NaAg3C4N4S4 (P1)

NaAg3C4N4S4 was modelled from AgCNS (C2/c) by replacing 25% of the Ag by Au in an ordered pattern, then replacing Au by Na.

We optimised the atoms and lattice with plane-wave PBEsol in VASP. We then ran the hybrid HSE06 (VASP) on the result. For comparison we relaxed it with the machine-learned potential PET-OMAD-S.

Computing times, on virtual CPUs of a shared Intel Xeon server
Method | k-points | One run
PBEsol (VASP) | 4×4×3 | 3.8 min on 4 CPUs
r2SCAN (VASP) | 4×4×3 | 8.3 min on 8 CPUs
sX-LDA (VASP) | 3×3×2 | 9.8 min on 16 CPUs
HSE06 (VASP) | 3×3×2 | 7.8 min on 16 CPUs
PET-OMAD-S | n/a | under 1 s on 1 CPU
One run is the wall time to compute the 16-atom cell from scratch, at fixed geometry with those k-points, plus any analysis of its bands, orbitals and charges, which differs between methods. Semilocal runs correct the energies, forces and stresses of HSE06 (VASP) for a coarse k-mesh, and a single run's time leaves them out.

An atom moved by 0.8 Å as the cell relaxed, so its bonds may not be those that it was built with. The formation energy's elemental references include diamond-cubic C and the S8 molecule. The HSE06 k-mesh is coarse, which can put its gap about 0.05 eV off.

The crystal is triclinic, P1 (No. 1), with a = 6.148 Å, b = 6.242 Å, c = 7.883 Å, α = 82.6°, β = 79.1°, γ = 79.5°. Its sites are C (0.558, 0.772, 0.451), (0.416, 0.277, 0.556), (0.253, 0.415, 0.092), (0.775, 0.570, 0.933); N (0.379, 0.790, 0.539), (0.610, 0.257, 0.503), (0.244, 0.603, 0.047), (0.778, 0.387, 0.993); S (0.272, 0.151, 0.156), (0.774, 0.824, 0.845), (0.806, 0.748, 0.327), (0.147, 0.305, 0.636); Na (0.279, 0.905, 0.848); Ag (0.721, 0.074, 0.118), (0.035, 0.730, 0.560), (0.953, 0.190, 0.395).

Property | PBEsol | HSE06 | PET-OMAD-S
Band gap (eV) | 2.56 | 3.92 | n/a
Formation energy (eV/atom) | 0.116 | n/a | 0.124
Volume per atom (Å³) | 18.16 | n/a | 18.29
Bulk modulus (GPa) | n/a | n/a | 21

In PBEsol the gap is indirect; the valence edge is mainly Ag d and S p; the conduction edge is mainly Ag s and S s.

At 0 K, PET-OMAD-S finds no imaginary vibration in a supercell of 64 atoms. In PBEsol it is unstable against its elements.